Crystal record: YMnTlO4 (P4/nmm)

The starting structure is that of NaSmTiO4 (P4/nmm), with Ti replaced by Mn, Na replaced by Tl, and Sm replaced by Y.

Method
VASP relaxed the atoms and the lattice in PBE+U, with PBE PAW potentials (O, Mn_pv, Y_sv, Tl_d), a 520 eV cutoff, Gaussian smearing of 0.05 eV, U = 3.9 eV on Mn d and 6×6×2 k-points along the computed cell's own vectors. r2SCAN was run once at that geometry, with no U, from the same starting spins. The spins are collinear and spin–orbit coupling is left out, so no moment has an orbital part. An atom's moment is the part within a sphere round it, so the atoms' moments needn't add up to the cell's. In a test, such moments on V to Ni lay typically 0.2 to 0.4 μB from measured ordered moments. In a test, a search of spin orders like the one below ended with antiparallel spins for three in four known antiferromagnets, and with parallel ones for seven in eight ferromagnets.

Computing times, on virtual CPUs of a shared server
Method | k-points | Work | Runs | Total CPU time
PBE+U (VASP) | 6×6×2 | 1 cell of 14 atoms, relaxed | 9 | 4.5 h
r2SCAN (VASP) | 6×6×2 | 1 cell of 14 atoms, fixed geometry | 1 | 34 min
A total includes any relaxation, mostly from another method's geometry, and further runs for band edges, spin states, other properties or references, whose cells and meshes can differ.

The atoms moved far, or the cell changed much in shape, as it relaxed. So its bonds may not be those of the starting structure. In a metal, r2SCAN tends to overstate moments. The PBE+U formation energy is against the pure elements, each relaxed by the same method but with no U on Mn. It includes the fitted corrections of Wang et al. (2021) that the Materials Project uses: −0.687 eV for each O and −1.668 eV for each Mn. In a test on known compounds, such values lay typically 0.05 eV per atom from measured enthalpies, and over 0.18 in one case of ten. It doesn't show whether the crystal is stable against other compounds.

Structure
The crystal is tetragonal, P4/nmm (No. 129, origin choice 1), with a = 3.727 Å, c = 14.563 Å. These and the sites are of the conventional cell, and the computed one has 14 atoms.

Element | Site | Position | Spin moment in PBE+U (μB) | Spin moment in r2SCAN (μB)
O | 2c | 1/2, 0, 0.0595 | −0.03 | −0.02
O | 2c | 1/2, 0, 0.3386 | −0.04 | 0.08
O | 4f | 0, 0, 0.1907 | −0.04 | 0.01
Mn | 2c | 1/2, 0, 0.2157 | 3.07 | 2.79
Y | 2c | 0, 1/2, 0.0923 | 0.01 | 0.01
Tl | 2c | 0, 1/2, 0.3955 | 0.00 | 0.01

Results
Net spin moment of the 14-atom cell: PBE+U gives 6.00 μB, r2SCAN gives 6.00 μB
Formation energy: PBE+U gives −2.367 eV/atom
Volume: PBE+U gives 14.45 Å³ per atom

In PBE+U the state given has parallel spins, and no gap or one of under 0.1 eV. Its spins started with sizes of 5 μB on Mn. The crystal was first relaxed from a start with parallel spins, and two other patterns of signs were then tried at that geometry. The first state is the one given. The nearest other had antiparallel spins that cancel, and lay 3 meV per atom of Mn above it. So small a difference leaves the true order open. The relaxation kept the symmetry of the atoms and their starting spins. Any distortions of under 0.02 Å were then averaged out.